Crystal record: Sr2CdMoS6 (I4/m)

This crystal was built from Sr2CdWS6 (I4/m; itself made from Sr2ZnMoO6 by substitution) by replacing W by Mo.

How was it computed?
The geometry is from PBEsol (Quantum ESPRESSO, 50 Ry cutoff) under symmetry constraints. Single-point runs followed with LDA (VASP). Values from the machine-learned potential PET-OMat-S follow a separate relaxation.

Computing times, on virtual CPUs of a shared AMD EPYC server
Method | k-points | One run
PBEsol (Quantum ESPRESSO) | 7×7×7 | 4.5 min on 16 CPUs
LDA (VASP) | 7×7×7 | not given
rSCAN (VASP) | 7×7×7 | not given
PET-OMat-S | n/a | under 1 s on 1 CPU
One run is the wall time to compute the 10-atom cell from scratch, at fixed geometry with those k-points, plus any analysis of its bands, orbitals and charges, which differs between methods.

A machine-learned potential finds that this structure, once disturbed, distorts and gains at least 63 meV per atom. The formation energy's elemental references include the S8 molecule. The density of states is a broadened average over interpolated bands, and can be 20% or more from the value at the Fermi level itself. The spins were started parallel, and another order may lie lower.

Where are the atoms?
data_Sr2CdMoS6
_symmetry_space_group_name_H-M 'I4/m'
_symmetry_Int_Tables_number 87
_cell_length_a 6.443
_cell_length_b 6.443
_cell_length_c 10.58
_cell_angle_alpha 90
_cell_angle_beta 90
_cell_angle_gamma 90
loop_
_atom_site_label
_atom_site_fract_x
_atom_site_fract_y
_atom_site_fract_z
S1 0.1401 0.3374 0
S2 0 0 0.2329
Sr1 0 0.5 0.25
Cd1 0 0 0.5
Mo1 0 0 0

What is known of its stability?
At 0 K, PET-OMat-S finds it unstable, with imaginary vibration at the zone centre (down to 112i cm⁻¹).

What does the calculation predict?
Formation energy (eV/atom): PBEsol gives −1.006, PET-OMat-S gives −0.970
Spin moment per atom (μB): PBEsol gives 0.06, LDA gives 0.00
Volume per atom (Å³): PBEsol gives 21.96, PET-OMat-S gives 22.87
Bulk modulus (GPa): PET-OMat-S gives 58
Density of states at E_F (states/eV per atom): PBEsol gives 0.59, LDA gives 0.67

It has no band gap in PBEsol, and the states at the Fermi level are mainly S p and Mo d.